Relaxed structures: CdTe

Shear strain was applied to CdTe between [001] and [110]. The strain is the decrease of the right angle between them, in hundredths of a radian. Only the atoms relaxed in the strained cells.

CdTe (F-43m), relaxed in HSE06 (VASP):
{"group": "F-43m", "cell": {"a": 6.563}, "sites": [["Cd", "4a", 0, 0, 0], ["Te", "4c", 0.25, 0.25, 0.25]]}

CdTe (F-43m), relaxed in MS0 (VASP):
{"group": "F-43m", "cell": {"a": 6.532}, "sites": [["Cd", "4a", 0, 0, 0], ["Te", "4c", 0.25, 0.25, 0.25]]}

CdTe (F-43m), +1.5% shear strain between [001] and [110], relaxed in HSE06 (VASP):
{"group": "Cm", "cell": {"a": 7.981, "b": 4.64, "c": 4.641, "beta": 124.69}, "sites": [["Cd", "2a", 0, 0, 0.998], ["Te", "2a", 0.25, 0.5, 0.252]]}

CdTe (F-43m), +1.5% shear strain between [001] and [110], relaxed in PBEsol (ABINIT):
{"group": "Cm", "cell": {"a": 7.897, "b": 4.592, "c": 4.592, "beta": 124.69}, "sites": [["Cd", "2a", 0, 0, 0.9979], ["Te", "2a", 0.25, 0.5, 0.2521]]}

CdTe (F-43m), +1.5% shear strain between [001] and [110], relaxed in r2SCAN (VASP):
{"group": "Cm", "cell": {"a": 7.975, "b": 4.637, "c": 4.637, "beta": 124.69}, "sites": [["Cd", "2a", 0, 0, 0.9979], ["Te", "2a", 0.25, 0.5, 0.2521]]}

CdTe (F-43m), +1.5% shear strain between [001] and [110], relaxed in LDA (GPAW):
{"group": "Cm", "cell": {"a": 7.769, "b": 4.518, "c": 4.518, "beta": 124.69}, "sites": [["Cd", "2a", 0.5, 0.5, 0.0022], ["Te", "2a", 0.25, 0, 0.7478]]}

CdTe (F-43m), +1.5% shear strain between [001] and [110], relaxed in MS0 (VASP):
{"group": "Cm", "cell": {"a": 7.943, "b": 4.619, "c": 4.619, "beta": 124.69}, "sites": [["Cd", "2a", 0.0001, 0, 0.998], ["Te", "2a", 0.25, 0.5, 0.252]]}

CdTe (F-43m), +3% shear strain between [001] and [110], relaxed in HSE06 (VASP):
{"group": "Cm", "cell": {"a": 7.924, "b": 4.64, "c": 4.641, "beta": 124.11}, "sites": [["Cd", "2a", 0.0001, 0, 0.996], ["Te", "2a", 0.2499, 0.5, 0.254]]}

CdTe (F-43m), +3% shear strain between [001] and [110], relaxed in PBEsol (ABINIT):
{"group": "Cm", "cell": {"a": 7.841, "b": 4.592, "c": 4.592, "beta": 124.11}, "sites": [["Cd", "2a", 0.0001, 0, 0.9958], ["Te", "2a", 0.2499, 0.5, 0.2542]]}

CdTe (F-43m), +3% shear strain between [001] and [110], relaxed in r2SCAN (VASP):
{"group": "Cm", "cell": {"a": 7.919, "b": 4.637, "c": 4.638, "beta": 124.11}, "sites": [["Cd", "2a", 0.0001, 0, 0.9959], ["Te", "2a", 0.2499, 0.5, 0.2541]]}

CdTe (F-43m), +3% shear strain between [001] and [110], relaxed in LDA (GPAW):
{"group": "Cm", "cell": {"a": 7.714, "b": 4.518, "c": 4.518, "beta": 124.11}, "sites": [["Cd", "2a", 0.4999, 0.5, 0.0043], ["Te", "2a", 0.2501, 0, 0.7457]]}

CdTe (F-43m), +3% shear strain between [001] and [110], relaxed in MS0 (VASP):
{"group": "Cm", "cell": {"a": 7.887, "b": 4.619, "c": 4.619, "beta": 124.11}, "sites": [["Cd", "2a", 0.0002, 0, 0.9961], ["Te", "2a", 0.2498, 0.5, 0.2539]]}

CdTe (F-43m), +4.5% shear strain between [001] and [110], relaxed in HSE06 (VASP):
{"group": "Cm", "cell": {"a": 7.867, "b": 4.64, "c": 4.642, "beta": 123.54}, "sites": [["Cd", "2a", 0.0002, 0, 0.9941], ["Te", "2a", 0.2498, 0.5, 0.2559]]}

CdTe (F-43m), +4.5% shear strain between [001] and [110], relaxed in PBEsol (ABINIT):
{"group": "Cm", "cell": {"a": 7.784, "b": 4.592, "c": 4.593, "beta": 123.54}, "sites": [["Cd", "2a", 0.0002, 0, 0.9938], ["Te", "2a", 0.2498, 0.5, 0.2562]]}

CdTe (F-43m), +4.5% shear strain between [001] and [110], relaxed in r2SCAN (VASP):
{"group": "Cm", "cell": {"a": 7.862, "b": 4.637, "c": 4.639, "beta": 123.54}, "sites": [["Cd", "2a", 0.0002, 0, 0.9939], ["Te", "2a", 0.2498, 0.5, 0.2561]]}

CdTe (F-43m), +4.5% shear strain between [001] and [110], relaxed in LDA (GPAW):
{"group": "Cm", "cell": {"a": 7.659, "b": 4.518, "c": 4.519, "beta": 123.54}, "sites": [["Cd", "2a", 0.4998, 0.5, 0.0064], ["Te", "2a", 0.2502, 0, 0.7436]]}

CdTe (F-43m), +4.5% shear strain between [001] and [110], relaxed in MS0 (VASP):
{"group": "Cm", "cell": {"a": 7.83, "b": 4.619, "c": 4.62, "beta": 123.54}, "sites": [["Cd", "2a", 0.0003, 0, 0.9943], ["Te", "2a", 0.2497, 0.5, 0.2557]]}
